Relaxed structures: TiNb2CN2

One point defect at a time was put into TiNb2CN2: N-on-C antisite; Ti vacancy; H interstitial. The perfect cell has 24 atoms. Its lattice was held, and the atoms relaxed.

A neutral N-on-C antisite in TiNb2CN2 (P-3m1), 24-atom cell, relaxed in PBE (VASP):
{"group": "P-3m1", "cell": {"a": 6.205, "c": 7.618}, "sites": [["C", "3f", 0, 0.5, 0.5], ["N", "1b", 0, 0, 0.5], ["N", "2d", "1/3", "2/3", 0.8473], ["N", "6i", 0.165, 0.3301, 0.1576], ["Nb", "2d", "1/3", "2/3", 0.3317], ["Nb", "6i", 0.1728, 0.3457, 0.6681], ["Ti", "1a", 0, 0, 0], ["Ti", "3e", 0, 0.5, 0]]}

A neutral Ti vacancy in TiNb2CN2 (P-3m1), 24-atom cell, relaxed in PBE (VASP):
{"group": "P-3m1", "cell": {"a": 6.205, "c": 7.618}, "sites": [["C", "1b", 0, 0, 0.5], ["C", "3f", 0, 0.5, 0.5], ["N", "2d", "1/3", "2/3", 0.8416], ["N", "6i", 0.1736, 0.3471, 0.1612], ["Nb", "2d", "1/3", "2/3", 0.3464], ["Nb", "6i", 0.1615, 0.3229, 0.6728], ["Ti", "3e", 0, 0.5, 0]]}

A neutral H interstitial in TiNb2CN2 (P-3m1), 24-atom cell, relaxed in PBE (VASP):
25
Lattice="6.2046 0 0 -3.1023 5.3734 0 0 0 7.6178" pbc="T T T"
N 3.121 1.73 1.066
N 0.049 1.729 1.154
N -1.518 4.444 1.154
N 1.601 4.435 1.165
Nb 4.611 0.974 2.424
Nb 3.211 3.399 2.424
Nb 1.634 0.872 2.485
Nb 0.028 3.527 2.511
H 2.223 4.794 3.431
C -1.498 2.646 3.796
C 1.606 2.649 3.77
C -3.033 5.342 3.774
C 0.057 5.332 3.77
Nb 3.149 1.747 5.039
Nb 0.046 1.786 5.053
Nb -1.47 4.413 5.053
Nb 1.477 4.363 5.176
N 1.571 0.835 6.372
N 4.701 0.841 6.396
N 3.141 3.544 6.396
N 0.008 3.515 6.462
Ti -1.506 2.641 7.562
Ti 1.577 2.611 7.588
Ti 0.009 5.326 7.588
Ti 3.126 5.315 7.58
